Relaxed structures: PtHg

Films of PtHg with (110) faces were cut to different thicknesses. Each has the bulk's composition, and bare surfaces. The in-plane lattice was held at the bulk's, and all atoms relaxed.

PtHg (P4/mmm), relaxed in r2SCAN:
{"group": "P4/mmm", "cell": {"a": 3.0, "c": 3.908}, "sites": [["Hg", "1d", 0.5, 0.5, 0.5], ["Pt", "1a", 0, 0, 0]]}

PtHg (P4/mmm), relaxed in PBEsol:
{"group": "P4/mmm", "cell": {"a": 2.973, "c": 3.88}, "sites": [["Hg", "1d", 0.5, 0.5, 0.5], ["Pt", "1a", 0, 0, 0]]}

PtHg (P4/mmm), relaxed in r2SCAN+rVV10:
{"group": "P4/mmm", "cell": {"a": 2.982, "c": 3.891}, "sites": [["Hg", "1d", 0.5, 0.5, 0.5], ["Pt", "1a", 0, 0, 0]]}

The (110) surface of PtHg (P4/mmm), 4.2 Å film, relaxed in r2SCAN:
4
Lattice="3.9083 0 0 0 4.2428 0 0 0 15.1023" pbc="T T F"
Hg 1.954 0 6.207
Pt 0 2.121 6.773
Pt 0 0 8.329
Hg 1.954 2.121 8.895

The (110) surface of PtHg (P4/mmm), 4.2 Å film, relaxed in PBEsol:
4
Lattice="3.8804 0 0 0 4.2048 0 0 0 15.1023" pbc="T T F"
Hg 1.94 0 6.252
Pt 0 2.102 6.752
Pt 0 0 8.35
Hg 1.94 2.102 8.851

The (110) surface of PtHg (P4/mmm), 4.2 Å film, relaxed in r2SCAN+rVV10:
4
Lattice="3.8912 0 0 0 4.2173 0 0 0 15.1023" pbc="T T F"
Hg 1.946 0 6.22
Pt 0 2.109 6.759
Pt 0 0 8.343
Hg 1.946 2.109 8.882

The (110) surface of PtHg (P4/mmm), 8.4 Å film, relaxed in r2SCAN:
8
Lattice="3.9083 0 0 0 4.2428 0 0 0 19.307" pbc="T T F"
Hg 1.954 0 6.22
Pt 0 2.121 6.699
Pt 0 0 8.581
Hg 1.954 2.121 8.618
Hg 1.954 0 10.689
Pt 0 2.121 10.726
Pt 0 0 12.608
Hg 1.954 2.121 13.087

The (110) surface of PtHg (P4/mmm), 8.4 Å film, relaxed in PBEsol:
8
Lattice="3.8804 0 0 0 4.2048 0 0 0 19.307" pbc="T T F"
Hg 1.94 0 6.28
Pt 0 2.102 6.71
Pt 0 0 8.585
Hg 1.94 2.102 8.63
Hg 1.94 0 10.677
Pt 0 2.102 10.722
Pt 0 0 12.597
Hg 1.94 2.102 13.027

The (110) surface of PtHg (P4/mmm), 8.4 Å film, relaxed in r2SCAN+rVV10:
8
Lattice="3.8912 0 0 0 4.2173 0 0 0 19.307" pbc="T T F"
Hg 1.946 0 6.24
Pt 0 2.109 6.7
Pt 0 0 8.586
Hg 1.946 2.109 8.621
Hg 1.946 0 10.686
Pt 0 2.109 10.721
Pt 0 0 12.607
Hg 1.946 2.109 13.067

The (110) surface of PtHg (P4/mmm), 12.6 Å film, relaxed in r2SCAN:
12
Lattice="3.9083 0 0 0 4.2428 0 0 0 23.5116" pbc="T T F"
Hg 1.954 0 6.183
Pt 0 2.121 6.685
Pt 0 0 8.56
Hg 1.954 2.121 8.595
Hg 1.954 0 10.704
Pt 0 2.121 10.672
Pt 0 0 12.84
Hg 1.954 2.121 12.807
Hg 1.954 0 14.917
Pt 0 2.121 14.952
Pt 0 0 16.827
Hg 1.954 2.121 17.329

The (110) surface of PtHg (P4/mmm), 12.6 Å film, relaxed in PBEsol:
12
Lattice="3.8804 0 0 0 4.2048 0 0 0 23.5116" pbc="T T F"
Hg 1.94 0 6.269
Pt 0 2.102 6.717
Pt 0 0 8.587
Hg 1.94 2.102 8.626
Hg 1.94 0 10.708
Pt 0 2.102 10.691
Pt 0 0 12.821
Hg 1.94 2.102 12.803
Hg 1.94 0 14.886
Pt 0 2.102 14.924
Pt 0 0 16.795
Hg 1.94 2.102 17.243

The (110) surface of PtHg (P4/mmm), 12.6 Å film, relaxed in r2SCAN+rVV10:
12
Lattice="3.8912 0 0 0 4.2173 0 0 0 23.5116" pbc="T T F"
Hg 1.946 0 6.216
Pt 0 2.109 6.698
Pt 0 0 8.579
Hg 1.946 2.109 8.609
Hg 1.946 0 10.708
Pt 0 2.109 10.681
Pt 0 0 12.83
Hg 1.946 2.109 12.804
Hg 1.946 0 14.902
Pt 0 2.109 14.933
Pt 0 0 16.813
Hg 1.946 2.109 17.296

The (110) surface of PtHg (P4/mmm), 16.8 Å film, relaxed in r2SCAN:
16
Lattice="3.9083 0 0 0 4.2428 0 0 0 27.7163" pbc="T T F"
Hg 1.954 0 6.163
Pt 0 2.121 6.664
Pt 0 0 8.536
Hg 1.954 2.121 8.572
Hg 1.954 0 10.681
Pt 0 2.121 10.652
Pt 0 0 12.811
Hg 1.954 2.121 12.788
Hg 1.954 0 14.928
Pt 0 2.121 14.905
Hg 1.954 2.121 17.036
Pt 0 0 17.065
Hg 1.954 0 19.144
Pt 0 2.121 19.181
Pt 0 0 21.053
Hg 1.954 2.121 21.554

The (110) surface of PtHg (P4/mmm), 16.8 Å film, relaxed in PBEsol:
16
Lattice="3.8804 0 0 0 4.2048 0 0 0 27.7163" pbc="T T F"
Hg 1.94 0 6.269
Pt 0 2.102 6.711
Pt 0 0 8.581
Hg 1.94 2.102 8.622
Hg 1.94 0 10.704
Pt 0 2.102 10.689
Pt 0 0 12.817
Hg 1.94 2.102 12.801
Hg 1.94 0 14.915
Pt 0 2.102 14.899
Pt 0 0 17.027
Hg 1.94 2.102 17.012
Hg 1.94 0 19.095
Pt 0 2.102 19.135
Pt 0 0 21.005
Hg 1.94 2.102 21.447

The (110) surface of PtHg (P4/mmm), 16.8 Å film, relaxed in r2SCAN+rVV10:
16
Lattice="3.8912 0 0 0 4.2173 0 0 0 27.7163" pbc="T T F"
Hg 1.946 0 6.209
Pt 0 2.109 6.688
Pt 0 0 8.567
Hg 1.946 2.109 8.599
Hg 1.946 0 10.697
Pt 0 2.109 10.673
Pt 0 0 12.815
Hg 1.946 2.109 12.795
Hg 1.946 0 14.921
Pt 0 2.109 14.901
Pt 0 0 17.043
Hg 1.946 2.109 17.019
Hg 1.946 0 19.118
Pt 0 2.109 19.149
Pt 0 0 21.028
Hg 1.946 2.109 21.508
